Relaxed structures from a DFT study of C on O's site in Ga2O3 (R-3c)

They can include metastable forms and reference structures, such as a clean host or a free molecule. Learned potentials proposed many of the starting structures, and made any amorphous part.

A periodic cell (CGa32O47, net moment 2 μB), relaxed in DD-RSH-CAM:
80
Lattice="-4.9855 -8.6352 0 -9.971 0 0 -4.9855 -2.8784 -8.9624" pbc="T T T"
Ga -14.958 -8.631 -8.67
Ga -9.986 -8.602 -8.685
Ga -12.461 -4.31 -8.666
Ga -7.489 -4.313 -8.678
O -13.98 -10.071 -7.851
O -9.014 -10.034 -7.919
O -11.686 -2.734 -7.892
O -6.736 -2.738 -7.856
O -11.713 -8.76 -7.845
O -16.698 -8.734 -7.847
O -14.203 -7.058 -7.844
O -9.215 -7.044 -7.845
O -11.489 -5.749 -7.833
O -6.491 -5.734 -7.84
O -14.197 -4.423 -7.831
O -9.216 -4.434 -7.845
Ga -5.008 -2.823 -7.083
Ga -12.465 -7.199 -7.011
Ga -7.477 -7.154 -7.014
Ga -9.979 -2.876 -7.012
Ga -17.425 -9.979 -6.486
Ga -12.471 -10.078 -6.432
Ga -9.967 -5.761 -6.428
Ga -14.944 -5.743 -6.421
O -15.684 -10.191 -5.618
O -10.713 -10.217 -5.613
O -13.216 -8.528 -5.6
O -8.237 -8.448 -5.616
O -15.929 -7.186 -5.602
O -10.943 -7.208 -5.601
O -13.22 -5.952 -5.59
O -8.228 -5.87 -5.604
O -10.695 -4.208 -5.586
O -5.727 -4.179 -5.587
C -13.309 -2.886 -5.606
O -8.449 -2.88 -5.601
Ga -14.954 -8.635 -4.777
Ga -9.959 -8.65 -4.783
Ga -7.486 -4.316 -4.771
Ga -12.436 -4.416 -4.724
Ga -12.464 -7.237 -4.19
Ga -7.48 -7.192 -4.193
Ga -9.978 -2.881 -4.191
Ga -5.012 -2.93 -4.119
O -11.478 -8.657 -3.364
O -6.504 -8.641 -3.372
O -14.2 -7.343 -3.357
O -9.217 -7.33 -3.36
O -11.715 -5.653 -3.358
O -6.729 -5.627 -3.358
O -8.993 -4.321 -3.354
O -9.218 -1.318 -3.359
O -4.227 -1.33 -3.373
O -4.029 -4.352 -3.286
O -11.682 -3.018 -3.309
O -6.737 -3.013 -3.346
Ga -9.972 -5.76 -2.533
Ga -4.999 -5.786 -2.52
Ga -7.491 -1.442 -2.526
Ga -2.489 -1.446 -2.537
Ga -14.965 -8.644 -1.958
Ga -9.976 -8.635 -1.949
Ga -12.476 -4.313 -1.925
Ga -7.49 -4.321 -1.939
O -13.227 -8.774 -1.133
O -8.239 -8.766 -1.131
O -10.735 -7.065 -1.131
O -5.761 -7.073 -1.14
O -13.445 -5.756 -1.122
O -8.467 -5.758 -1.12
O -10.732 -4.453 -1.113
O -5.759 -4.443 -1.101
O -8.241 -2.751 -1.11
O -3.256 -2.742 -1.109
O -10.953 -1.433 -1.11
O -5.967 -1.445 -1.13
Ga -12.477 -7.199 -0.321
Ga -7.489 -7.194 -0.301
Ga -9.976 -2.88 -0.293
Ga -4.992 -2.868 -0.284

A periodic cell (CGa32O47, charge -1, net moment 1 μB), relaxed in DD-RSH-CAM:
80
Lattice="-4.9855 -8.6352 0 -9.971 0 0 -4.9855 -2.8784 -8.9624" pbc="T T T"
Ga -14.96 -8.639 -8.673
Ga -9.981 -8.61 -8.684
Ga -12.468 -4.313 -8.666
Ga -7.461 -4.311 -8.666
O -13.973 -10.077 -7.852
O -9.014 -10.031 -7.933
O -11.72 -8.746 -7.863
O -6.5 -5.767 -7.853
O -9.198 -4.442 -7.854
O -11.661 -2.754 -7.907
O -16.684 -8.766 -7.823
O -14.206 -7.071 -7.847
O -9.211 -7.05 -7.847
O -11.483 -5.749 -7.839
O -14.204 -4.449 -7.843
O -6.712 -2.736 -7.847
Ga -12.47 -7.192 -7.013
Ga -7.477 -7.193 -7.009
Ga -9.965 -2.891 -7.013
Ga -4.97 -2.808 -6.989
Ga -17.41 -10.062 -6.412
Ga -12.49 -10.067 -6.436
Ga -9.961 -5.771 -6.434
Ga -14.96 -5.74 -6.424
O -15.643 -10.19 -5.606
O -10.809 -10.151 -5.603
O -13.227 -8.505 -5.607
O -8.237 -8.465 -5.604
O -15.932 -7.195 -5.599
O -10.947 -7.2 -5.605
O -13.22 -5.933 -5.602
O -8.241 -5.894 -5.6
O -10.661 -4.208 -5.599
O -5.825 -4.248 -5.602
C -13.422 -2.879 -5.604
O -8.454 -2.88 -5.602
Ga -9.974 -8.655 -4.781
Ga -14.945 -8.624 -4.771
Ga -12.427 -4.332 -4.792
Ga -7.506 -4.329 -4.77
Ga -12.461 -7.199 -4.196
Ga -7.485 -7.202 -4.192
Ga -4.973 -2.951 -4.218
Ga -9.965 -2.867 -4.192
O -11.485 -8.627 -3.354
O -6.497 -8.645 -3.368
O -14.195 -7.339 -3.359
O -9.218 -7.319 -3.356
O -11.7 -5.624 -3.38
O -8.988 -4.316 -3.356
O -6.711 -3.018 -3.358
O -9.199 -1.312 -3.351
O -4.233 -1.306 -3.364
O -6.736 -5.644 -3.342
O -4.027 -4.362 -3.275
O -11.659 -3.002 -3.298
Ga -9.974 -5.754 -2.531
Ga -4.994 -5.782 -2.521
Ga -7.461 -1.447 -2.539
Ga -2.497 -1.445 -2.539
Ga -9.97 -8.632 -1.954
Ga -12.477 -4.318 -1.957
Ga -14.95 -8.649 -1.948
Ga -7.475 -4.322 -1.95
O -13.216 -8.779 -1.127
O -8.231 -8.761 -1.126
O -10.732 -7.063 -1.128
O -5.755 -7.074 -1.148
O -13.43 -5.758 -1.121
O -8.461 -5.758 -1.121
O -10.73 -4.457 -1.115
O -5.753 -4.445 -1.097
O -8.232 -2.759 -1.118
O -3.247 -2.742 -1.117
O -10.946 -1.435 -1.106
O -5.959 -1.447 -1.136
Ga -12.478 -7.2 -0.287
Ga -7.475 -7.195 -0.295
Ga -9.97 -2.884 -0.289
Ga -4.978 -2.868 -0.296

A periodic cell (CGa32O47, charge +4), relaxed in r2SCAN:
80
Lattice="-4.9855 -8.6352 0 -9.971 0 0 -4.9855 -2.8784 -8.9624" pbc="T T T"
Ga -14.912 -8.629 -8.627
Ga -9.904 -8.559 -8.625
Ga -12.38 -4.382 -8.627
Ga -7.521 -4.315 -8.633
Ga -4.946 -2.871 -8.432
O -14.136 -4.453 -7.859
O -6.713 -2.752 -7.862
O -13.946 -10.082 -7.819
O -8.947 -10.043 -7.848
O -11.63 -8.78 -7.827
O -16.662 -8.732 -7.835
O -14.155 -7.053 -7.822
O -9.16 -7.05 -7.752
O -11.443 -5.778 -7.751
O -6.463 -5.698 -7.836
O -9.197 -4.436 -7.754
O -11.723 -2.771 -7.803
Ga -12.429 -7.237 -6.985
Ga -7.402 -7.145 -6.982
Ga -9.972 -2.863 -6.976
Ga -12.431 -10.132 -6.459
Ga -17.437 -10.006 -6.514
Ga -14.874 -5.693 -6.462
Ga -9.943 -5.768 -6.245
O -15.744 -10.214 -5.613
O -13.146 -8.536 -5.608
O -8.215 -8.549 -5.572
O -15.892 -7.119 -5.611
O -13.199 -5.843 -5.578
O -5.631 -3.976 -5.61
O -8.43 -2.876 -5.574
C -4.911 -2.877 -5.576
O -10.907 -7.267 -5.538
O -8.159 -5.853 -5.543
O -10.76 -4.178 -5.539
O -5.631 -1.778 -5.539
Ga -14.929 -8.621 -4.911
Ga -9.888 -8.693 -4.688
Ga -7.446 -4.254 -4.689
Ga -12.449 -4.383 -4.635
Ga -12.387 -7.243 -4.167
Ga -7.441 -7.148 -4.166
Ga -9.97 -2.89 -4.172
O -6.456 -8.608 -3.404
O -14.144 -7.334 -3.399
O -9.197 -1.313 -3.399
O -11.449 -8.691 -3.316
O -9.166 -7.331 -3.329
O -11.678 -5.653 -3.314
O -6.646 -5.604 -3.324
O -8.96 -4.306 -3.33
O -3.962 -4.344 -3.305
O -11.718 -2.978 -3.345
O -6.708 -3.001 -3.284
O -4.165 -1.295 -3.294
Ga -4.94 -2.879 -2.721
Ga -9.928 -5.76 -2.525
Ga -4.92 -5.828 -2.526
Ga -7.521 -1.44 -2.52
Ga -2.407 -1.367 -2.527
Ga -14.919 -8.635 -2.165
Ga -9.92 -8.593 -1.894
Ga -12.399 -4.348 -1.871
Ga -7.482 -4.327 -1.895
O -5.664 -4.35 -1.164
O -3.325 -2.771 -1.171
O -8.182 -8.788 -1.097
O -10.687 -7.065 -1.089
O -13.439 -5.756 -1.094
O -8.428 -5.757 -1.093
O -10.684 -4.449 -1.099
O -8.183 -2.725 -1.093
O -5.863 -1.514 -1.148
O -13.29 -8.744 -1.023
O -5.664 -7.174 -1.022
O -10.848 -1.361 -1.041
Ga -12.401 -7.163 -0.317
Ga -7.483 -7.186 -0.292
Ga -9.919 -2.916 -0.297
Ga -4.951 -2.876 -0.028

A periodic cell (CGa32O47, charge +4), relaxed in HSE06:
80
Lattice="-4.9855 -8.6352 0 -9.971 0 0 -4.9855 -2.8784 -8.9624" pbc="T T T"
Ga -14.91 -8.627 -8.622
Ga -9.901 -8.564 -8.619
Ga -12.387 -4.383 -8.621
Ga -7.521 -4.308 -8.622
Ga -4.945 -2.872 -8.436
O -8.943 -10.049 -7.858
O -14.14 -4.45 -7.868
O -6.709 -2.747 -7.874
O -13.95 -10.085 -7.828
O -11.629 -8.779 -7.828
O -16.665 -8.725 -7.848
O -14.151 -7.053 -7.826
O -9.16 -7.052 -7.752
O -11.446 -5.778 -7.752
O -6.466 -5.697 -7.839
O -9.198 -4.434 -7.752
O -11.722 -2.77 -7.807
Ga -12.426 -7.241 -6.987
Ga -7.402 -7.14 -6.988
Ga -9.977 -2.861 -6.982
Ga -12.435 -10.138 -6.465
Ga -17.43 -9.993 -6.53
Ga -14.871 -5.696 -6.464
Ga -9.942 -5.765 -6.234
O -15.747 -10.209 -5.621
O -8.215 -8.553 -5.58
O -13.151 -8.542 -5.616
O -15.888 -7.126 -5.619
O -13.198 -5.841 -5.572
O -5.63 -3.977 -5.61
O -8.428 -2.876 -5.573
C -4.909 -2.878 -5.578
O -10.616 -10.414 -5.542
O -10.904 -7.261 -5.529
O -8.164 -5.85 -5.535
O -10.763 -4.183 -5.531
Ga -14.929 -8.625 -4.918
Ga -9.886 -8.691 -4.688
Ga -7.45 -4.251 -4.686
Ga -12.443 -4.397 -4.623
Ga -12.389 -7.248 -4.161
Ga -7.44 -7.146 -4.162
Ga -9.977 -2.891 -4.168
O -6.46 -8.61 -3.401
O -14.145 -7.33 -3.396
O -9.198 -1.316 -3.399
O -11.452 -8.694 -3.315
O -9.165 -7.33 -3.326
O -11.68 -5.659 -3.303
O -6.643 -5.605 -3.324
O -8.964 -4.302 -3.326
O -3.957 -4.339 -3.296
O -11.719 -2.98 -3.343
O -6.705 -3.002 -3.275
O -4.167 -1.299 -3.284
Ga -4.94 -2.878 -2.721
Ga -9.924 -5.76 -2.529
Ga -4.915 -5.82 -2.53
Ga -7.52 -1.444 -2.525
Ga -2.413 -1.369 -2.528
Ga -14.919 -8.633 -2.169
Ga -9.922 -8.598 -1.886
Ga -12.4 -4.346 -1.858
Ga -7.478 -4.325 -1.886
O -5.662 -4.346 -1.162
O -3.329 -2.772 -1.164
O -8.184 -8.787 -1.095
O -10.686 -7.068 -1.089
O -13.437 -5.755 -1.093
O -8.423 -5.755 -1.094
O -10.684 -4.445 -1.099
O -8.184 -2.728 -1.093
O -5.861 -1.519 -1.148
O -13.293 -8.744 -1.026
O -5.661 -7.176 -1.021
O -10.845 -1.355 -1.038
Ga -12.4 -7.165 -0.33
Ga -7.479 -7.185 -0.302
Ga -9.922 -2.913 -0.304
Ga -4.951 -2.876 -0.021

A periodic cell (CGa32O47, charge +3, atomic moments summing to 0.7 μB), relaxed in HSE06:
80
Lattice="-4.9855 -8.6352 0 -9.971 0 0 -4.9855 -2.8784 -8.9624" pbc="T T T"
Ga -12.388 -4.445 -8.873
Ga -10.025 -8.586 -8.685
Ga -7.49 -4.315 -8.7
Ga -14.96 -8.666 -8.635
O -9.001 -10.008 -7.864
O -9.179 -7.052 -7.861
O -11.473 -5.785 -7.869
O -9.199 -4.449 -7.853
O -6.792 -2.731 -7.873
O -14.015 -10.096 -7.817
O -16.721 -8.781 -7.85
O -11.735 -8.766 -7.829
O -14.228 -6.979 -7.843
O -6.4 -5.674 -7.828
O -11.755 -3.071 -7.575
O -13.742 -3.992 -7.375
Ga -5.164 -2.687 -7.064
Ga -12.47 -7.18 -7.028
Ga -7.451 -7.123 -7.036
Ga -9.863 -2.928 -6.905
C -12.767 -3.328 -6.644
Ga -12.509 -10.017 -6.416
Ga -17.423 -9.867 -6.392
Ga -9.941 -5.803 -6.432
Ga -14.972 -5.787 -6.307
O -15.728 -10.213 -5.606
O -10.684 -10.223 -5.593
O -13.246 -8.499 -5.591
O -8.268 -8.456 -5.57
O -15.955 -7.224 -5.599
O -10.955 -7.206 -5.612
O -13.223 -5.922 -5.588
O -8.193 -5.885 -5.617
O -5.679 -4.121 -5.611
O -8.412 -2.849 -5.56
O -10.569 -4.258 -5.514
Ga -14.97 -8.653 -4.754
Ga -9.99 -8.612 -4.761
Ga -12.351 -4.389 -4.797
Ga -7.481 -4.329 -4.782
Ga -12.486 -7.212 -4.187
Ga -7.489 -7.192 -4.153
Ga -9.951 -2.899 -4.123
Ga -5.107 -2.894 -4.057
O -4 -4.292 -3.459
O -11.483 -8.639 -3.371
O -6.51 -8.643 -3.355
O -11.722 -5.649 -3.361
O -6.722 -5.614 -3.379
O -11.724 -3.008 -3.408
O -4.219 -1.357 -3.439
O -14.209 -7.337 -3.341
O -9.23 -7.333 -3.332
O -8.987 -4.33 -3.306
O -6.796 -3.007 -3.329
O -9.24 -1.309 -3.345
Ga -4.999 -5.758 -2.567
Ga -7.509 -1.402 -2.612
Ga -2.512 -1.437 -2.567
Ga -9.989 -5.773 -2.541
Ga -12.498 -4.309 -2.006
Ga -14.979 -8.628 -1.926
Ga -9.981 -8.624 -1.929
Ga -7.51 -4.338 -1.925
O -13.501 -5.705 -1.176
O -5.947 -1.475 -1.17
O -13.211 -8.771 -1.081
O -8.243 -8.782 -1.15
O -5.764 -7.065 -1.114
O -8.502 -5.765 -1.089
O -10.797 -4.529 -1.133
O -5.759 -4.434 -1.143
O -8.316 -2.751 -1.091
O -3.226 -2.752 -1.145
O -10.912 -1.447 -1.07
O -10.783 -7.129 -1.048
Ga -12.561 -7.109 -0.406
Ga -10.071 -3.008 -0.393
Ga -7.504 -7.202 -0.325
Ga -4.942 -2.896 -0.305

A periodic cell (CGa32O47, charge +2), relaxed in HSE06:
80
Lattice="-4.9855 -8.6352 0 -9.971 0 0 -4.9855 -2.8784 -8.9624" pbc="T T T"
Ga -12.4 -4.411 -8.789
Ga -10.044 -8.558 -8.709
Ga -7.482 -4.314 -8.695
Ga -14.978 -8.679 -8.626
O -9.049 -9.963 -7.948
O -9.17 -7.046 -7.861
O -9.186 -4.451 -7.858
O -6.783 -2.725 -7.875
O -14.019 -10.108 -7.819
O -16.729 -8.805 -7.822
O -11.749 -8.761 -7.837
O -14.239 -6.997 -7.849
O -11.47 -5.795 -7.847
O -6.402 -5.68 -7.827
O -11.741 -3.07 -7.555
O -13.796 -3.98 -7.34
Ga -5.127 -2.648 -7.099
Ga -12.483 -7.189 -7.02
Ga -7.439 -7.152 -7.027
Ga -9.894 -2.94 -6.903
C -12.8 -3.27 -6.512
Ga -12.507 -10.036 -6.419
Ga -9.926 -5.819 -6.43
Ga -17.493 -9.935 -6.348
Ga -14.967 -5.754 -6.316
O -15.719 -10.217 -5.585
O -10.677 -10.22 -5.607
O -13.238 -8.526 -5.585
O -8.267 -8.45 -5.566
O -15.942 -7.214 -5.597
O -10.948 -7.22 -5.61
O -13.233 -5.979 -5.591
O -8.179 -5.895 -5.609
O -5.705 -4.123 -5.583
O -8.404 -2.852 -5.56
O -10.496 -4.28 -5.498
Ga -12.338 -4.381 -4.906
Ga -14.969 -8.659 -4.765
Ga -9.99 -8.617 -4.754
Ga -7.488 -4.328 -4.774
Ga -12.487 -7.21 -4.185
Ga -7.485 -7.191 -4.153
Ga -9.955 -2.89 -4.126
Ga -5.111 -2.906 -4.068
O -4.016 -4.3 -3.454
O -11.486 -8.638 -3.358
O -6.515 -8.645 -3.355
O -11.716 -5.635 -3.396
O -6.73 -5.61 -3.366
O -11.717 -3.001 -3.394
O -4.229 -1.361 -3.438
O -14.211 -7.344 -3.342
O -9.231 -7.328 -3.325
O -8.982 -4.314 -3.286
O -6.794 -2.993 -3.308
O -9.235 -1.309 -3.325
Ga -4.997 -5.757 -2.577
Ga -7.511 -1.397 -2.567
Ga -2.517 -1.441 -2.569
Ga -9.998 -5.762 -2.544
Ga -12.504 -4.304 -2.051
Ga -14.981 -8.624 -1.925
Ga -9.992 -8.615 -1.917
Ga -7.516 -4.325 -1.911
O -8.249 -8.779 -1.15
O -13.495 -5.697 -1.201
O -3.231 -2.747 -1.152
O -13.219 -8.763 -1.069
O -5.79 -7.056 -1.146
O -8.51 -5.761 -1.087
O -10.807 -4.527 -1.137
O -5.766 -4.418 -1.131
O -5.959 -1.454 -1.138
O -10.914 -1.443 -1.06
O -10.796 -7.117 -1.048
O -8.308 -2.735 -1.048
Ga -12.578 -7.1 -0.371
Ga -10.073 -3.012 -0.389
Ga -7.512 -7.199 -0.324
Ga -4.943 -2.874 -0.295

A periodic cell (CGa32O47, charge +1, atomic moments summing to 0.7 μB), relaxed in HSE06:
80
Lattice="-4.9855 -8.6352 0 -9.971 0 0 -4.9855 -2.8784 -8.9624" pbc="T T T"
Ga -10.041 -8.588 -8.707
Ga -12.514 -4.456 -8.706
Ga -7.502 -4.309 -8.686
Ga -14.981 -8.677 -8.637
O -9.062 -10.02 -7.988
O -9.212 -7.055 -7.854
O -6.518 -5.739 -7.859
O -14.254 -4.489 -7.878
O -6.729 -2.745 -7.862
O -14.014 -10.125 -7.836
O -16.738 -8.795 -7.798
O -11.74 -8.78 -7.848
O -14.232 -7.099 -7.845
O -11.487 -5.821 -7.842
O -9.223 -4.439 -7.85
O -11.897 -3.091 -7.495
Ga -4.967 -2.838 -7.135
Ga -12.488 -7.226 -7.013
Ga -7.48 -7.122 -7.034
Ga -9.907 -2.921 -6.907
Ga -12.417 -10.086 -6.43
Ga -14.942 -5.75 -6.425
Ga -9.953 -5.798 -6.419
C -12.76 -3.002 -6.317
Ga -17.364 -9.786 -6.239
O -15.601 -10.163 -5.581
O -10.611 -10.241 -5.624
O -13.166 -8.541 -5.586
O -15.922 -7.188 -5.607
O -10.933 -7.217 -5.588
O -13.214 -5.959 -5.61
O -8.199 -5.86 -5.604
O -5.668 -4.142 -5.607
O -8.388 -2.86 -5.573
O -8.272 -8.366 -5.549
O -10.555 -4.244 -5.517
Ga -12.412 -4.354 -4.884
Ga -14.898 -8.596 -4.76
Ga -7.458 -4.314 -4.792
Ga -9.988 -8.632 -4.739
Ga -12.443 -7.193 -4.183
Ga -7.48 -7.16 -4.148
Ga -9.945 -2.872 -4.12
Ga -5.089 -2.881 -4.112
O -4 -4.279 -3.456
O -6.507 -8.624 -3.381
O -14.18 -7.321 -3.356
O -11.708 -5.617 -3.379
O -6.709 -5.592 -3.378
O -11.706 -2.986 -3.388
O -4.207 -1.344 -3.432
O -11.473 -8.641 -3.339
O -9.232 -7.313 -3.306
O -8.974 -4.314 -3.319
O -6.762 -2.985 -3.333
O -9.212 -1.293 -3.321
Ga -4.974 -5.738 -2.577
Ga -2.497 -1.426 -2.553
Ga -9.989 -5.735 -2.533
Ga -7.497 -1.417 -2.519
Ga -12.472 -4.279 -2.008
Ga -14.978 -8.629 -1.929
Ga -10.005 -8.607 -1.897
Ga -7.51 -4.336 -1.929
O -5.791 -7.054 -1.176
O -13.478 -5.693 -1.195
O -13.23 -8.77 -1.082
O -8.264 -8.772 -1.137
O -8.497 -5.778 -1.109
O -10.768 -4.473 -1.121
O -5.763 -4.43 -1.138
O -8.273 -2.773 -1.118
O -3.272 -2.743 -1.15
O -10.977 -1.439 -1.132
O -5.985 -1.433 -1.093
O -10.815 -7.107 -1.022
Ga -7.503 -7.208 -0.314
Ga -12.598 -7.124 -0.335
Ga -10.027 -2.909 -0.31
Ga -4.982 -2.872 -0.294

A periodic cell (CGa32O47, atomic moments summing to 1.3 μB), relaxed in HSE06:
80
Lattice="-4.9855 -8.6352 0 -9.971 0 0 -4.9855 -2.8784 -8.9624" pbc="T T T"
Ga -14.957 -8.634 -8.663
Ga -9.984 -8.606 -8.678
Ga -12.459 -4.313 -8.664
Ga -7.484 -4.314 -8.668
O -9.013 -10.04 -7.913
O -11.691 -2.739 -7.883
O -6.733 -2.74 -7.851
O -13.98 -10.074 -7.848
O -11.711 -8.761 -7.844
O -16.696 -8.739 -7.849
O -14.202 -7.061 -7.845
O -9.215 -7.047 -7.845
O -11.489 -5.75 -7.833
O -6.493 -5.74 -7.841
O -14.19 -4.429 -7.83
O -9.215 -4.435 -7.845
Ga -5.001 -2.83 -7.079
Ga -12.465 -7.2 -7.019
Ga -7.476 -7.165 -7.022
Ga -9.979 -2.877 -7.017
Ga -17.44 -9.996 -6.471
Ga -12.468 -10.079 -6.425
Ga -9.967 -5.76 -6.421
Ga -14.947 -5.748 -6.419
O -15.694 -10.195 -5.615
O -10.712 -10.215 -5.607
O -13.217 -8.527 -5.599
O -8.242 -8.456 -5.612
O -15.93 -7.188 -5.602
O -10.945 -7.205 -5.602
O -13.224 -5.946 -5.593
O -8.227 -5.871 -5.605
O -10.704 -4.205 -5.587
O -5.726 -4.181 -5.593
C -13.338 -2.887 -5.607
O -8.45 -2.879 -5.601
Ga -14.955 -8.634 -4.784
Ga -9.962 -8.643 -4.786
Ga -7.483 -4.314 -4.777
Ga -12.45 -4.398 -4.74
Ga -12.464 -7.228 -4.182
Ga -7.479 -7.192 -4.186
Ga -9.977 -2.881 -4.185
Ga -5.005 -2.923 -4.123
O -11.479 -8.651 -3.363
O -6.504 -8.64 -3.37
O -14.2 -7.34 -3.358
O -9.214 -7.326 -3.359
O -11.712 -5.648 -3.357
O -6.727 -5.626 -3.359
O -8.992 -4.319 -3.355
O -6.735 -3.011 -3.351
O -9.218 -1.317 -3.36
O -4.221 -1.324 -3.375
O -4.029 -4.347 -3.292
O -11.684 -3.013 -3.318
Ga -9.972 -5.758 -2.54
Ga -4.998 -5.783 -2.527
Ga -7.487 -1.441 -2.535
Ga -2.487 -1.444 -2.54
Ga -14.962 -8.641 -1.948
Ga -9.974 -8.634 -1.943
Ga -12.474 -4.314 -1.925
Ga -7.487 -4.32 -1.934
O -13.225 -8.772 -1.13
O -8.238 -8.766 -1.129
O -10.735 -7.066 -1.128
O -5.761 -7.072 -1.138
O -13.444 -5.755 -1.124
O -8.464 -5.757 -1.12
O -10.732 -4.452 -1.115
O -5.758 -4.444 -1.102
O -8.24 -2.752 -1.112
O -3.254 -2.743 -1.111
O -10.949 -1.433 -1.11
O -5.963 -1.443 -1.131
Ga -12.476 -7.196 -0.323
Ga -7.488 -7.194 -0.306
Ga -9.976 -2.881 -0.3
Ga -4.99 -2.869 -0.294

A periodic cell (CGa32O47, charge -1, atomic moments summing to 0.6 μB), relaxed in HSE06:
80
Lattice="-4.9855 -8.6352 0 -9.971 0 0 -4.9855 -2.8784 -8.9624" pbc="T T T"
Ga -14.959 -8.641 -8.666
Ga -9.98 -8.615 -8.675
Ga -12.468 -4.315 -8.661
Ga -7.459 -4.311 -8.658
O -13.972 -10.079 -7.852
O -9.012 -10.036 -7.926
O -11.72 -8.746 -7.862
O -6.501 -5.771 -7.855
O -9.197 -4.443 -7.853
O -11.664 -2.756 -7.903
O -16.682 -8.771 -7.821
O -14.205 -7.07 -7.848
O -9.212 -7.052 -7.847
O -11.482 -5.749 -7.839
O -14.203 -4.449 -7.841
O -6.71 -2.738 -7.846
Ga -12.469 -7.192 -7.02
Ga -7.476 -7.199 -7.017
Ga -9.967 -2.891 -7.02
Ga -4.967 -2.813 -6.987
Ga -17.422 -10.072 -6.399
Ga -12.487 -10.068 -6.43
Ga -9.963 -5.769 -6.427
Ga -14.96 -5.743 -6.419
O -15.648 -10.192 -5.607
O -10.805 -10.154 -5.596
O -13.226 -8.504 -5.606
O -8.238 -8.467 -5.602
O -15.933 -7.196 -5.599
O -10.947 -7.199 -5.606
O -13.221 -5.929 -5.604
O -8.241 -5.896 -5.6
O -10.667 -4.205 -5.598
O -5.824 -4.246 -5.609
C -13.431 -2.879 -5.604
O -8.454 -2.88 -5.602
Ga -9.975 -8.652 -4.787
Ga -14.946 -8.623 -4.779
Ga -12.439 -4.321 -4.804
Ga -7.504 -4.329 -4.776
Ga -12.46 -7.194 -4.188
Ga -7.482 -7.202 -4.184
Ga -9.966 -2.867 -4.186
Ga -4.969 -2.947 -4.219
O -11.486 -8.624 -3.352
O -6.496 -8.646 -3.368
O -14.194 -7.338 -3.36
O -9.216 -7.32 -3.357
O -11.698 -5.619 -3.383
O -8.986 -4.315 -3.355
O -6.709 -3.017 -3.36
O -9.2 -1.311 -3.352
O -4.233 -1.307 -3.367
O -6.736 -5.643 -3.344
O -4.026 -4.358 -3.281
O -11.66 -2.999 -3.301
Ga -9.973 -5.755 -2.538
Ga -4.994 -5.78 -2.53
Ga -7.46 -1.447 -2.546
Ga -2.498 -1.445 -2.543
Ga -12.475 -4.318 -1.953
Ga -14.949 -8.646 -1.94
Ga -9.969 -8.631 -1.946
Ga -7.472 -4.322 -1.942
O -13.214 -8.778 -1.127
O -8.231 -8.762 -1.124
O -10.734 -7.064 -1.128
O -5.755 -7.073 -1.148
O -13.43 -5.757 -1.122
O -8.46 -5.758 -1.121
O -10.73 -4.457 -1.115
O -5.75 -4.447 -1.096
O -8.232 -2.759 -1.12
O -3.244 -2.744 -1.117
O -10.945 -1.434 -1.107
O -5.959 -1.447 -1.136
Ga -12.477 -7.199 -0.291
Ga -7.474 -7.195 -0.302
Ga -9.97 -2.884 -0.298
Ga -4.977 -2.868 -0.304

A periodic cell (CGa32O47, charge -2), relaxed in HSE06:
80
Lattice="-4.9855 -8.6352 0 -9.971 0 0 -4.9855 -2.8784 -8.9624" pbc="T T T"
Ga -14.967 -8.656 -8.662
Ga -9.973 -8.613 -8.677
Ga -12.469 -4.321 -8.659
Ga -7.449 -4.307 -8.653
O -9.014 -10.025 -7.939
O -11.717 -8.746 -7.873
O -14.209 -7.101 -7.857
O -6.515 -5.793 -7.874
O -14.222 -4.525 -7.925
O -9.195 -4.44 -7.853
O -11.663 -2.765 -7.906
O -13.964 -10.086 -7.846
O -16.679 -8.781 -7.797
O -9.214 -7.048 -7.844
O -11.484 -5.756 -7.835
O -6.676 -2.745 -7.837
Ga -12.476 -7.206 -7.023
Ga -7.478 -7.208 -7.014
Ga -9.976 -2.886 -7.019
Ga -4.898 -2.873 -6.982
Ga -12.467 -10.082 -6.426
Ga -14.969 -5.751 -6.439
Ga -9.957 -5.769 -6.423
Ga -17.47 -10.091 -6.303
O -15.647 -10.195 -5.601
O -10.819 -10.113 -5.586
O -13.227 -8.518 -5.608
O -8.25 -8.429 -5.586
O -15.934 -7.202 -5.599
O -10.95 -7.192 -5.607
O -13.234 -5.971 -5.619
O -8.239 -5.881 -5.598
O -5.836 -4.285 -5.624
O -10.662 -4.203 -5.604
C -13.497 -2.879 -5.599
O -8.455 -2.88 -5.602
Ga -12.483 -4.306 -4.905
Ga -14.943 -8.625 -4.783
Ga -9.985 -8.644 -4.768
Ga -7.481 -4.312 -4.778
Ga -12.462 -7.186 -4.19
Ga -7.49 -7.188 -4.183
Ga -9.976 -2.872 -4.186
Ga -4.897 -2.886 -4.22
O -6.498 -8.638 -3.371
O -14.197 -7.341 -3.362
O -11.696 -5.608 -3.408
O -8.978 -4.308 -3.361
O -6.675 -3.009 -3.369
O -9.198 -1.313 -3.352
O -11.5 -8.603 -3.335
O -9.22 -7.29 -3.35
O -6.733 -5.644 -3.333
O -4.029 -4.37 -3.267
O -11.66 -2.989 -3.298
O -4.252 -1.229 -3.282
Ga -7.45 -1.451 -2.552
Ga -4.988 -5.781 -2.528
Ga -9.981 -5.74 -2.544
Ga -2.498 -1.438 -2.544
Ga -12.482 -4.318 -1.991
Ga -7.462 -4.328 -1.952
Ga -14.943 -8.65 -1.942
Ga -9.966 -8.619 -1.92
O -5.751 -7.073 -1.155
O -13.216 -8.778 -1.123
O -8.222 -8.748 -1.095
O -10.738 -7.059 -1.115
O -13.417 -5.757 -1.121
O -8.458 -5.758 -1.122
O -10.735 -4.463 -1.129
O -5.749 -4.446 -1.088
O -8.223 -2.772 -1.15
O -3.246 -2.742 -1.12
O -10.95 -1.433 -1.121
O -5.965 -1.445 -1.12
Ga -12.483 -7.198 -0.254
Ga -7.463 -7.189 -0.292
Ga -9.967 -2.897 -0.324
Ga -4.972 -2.865 -0.303
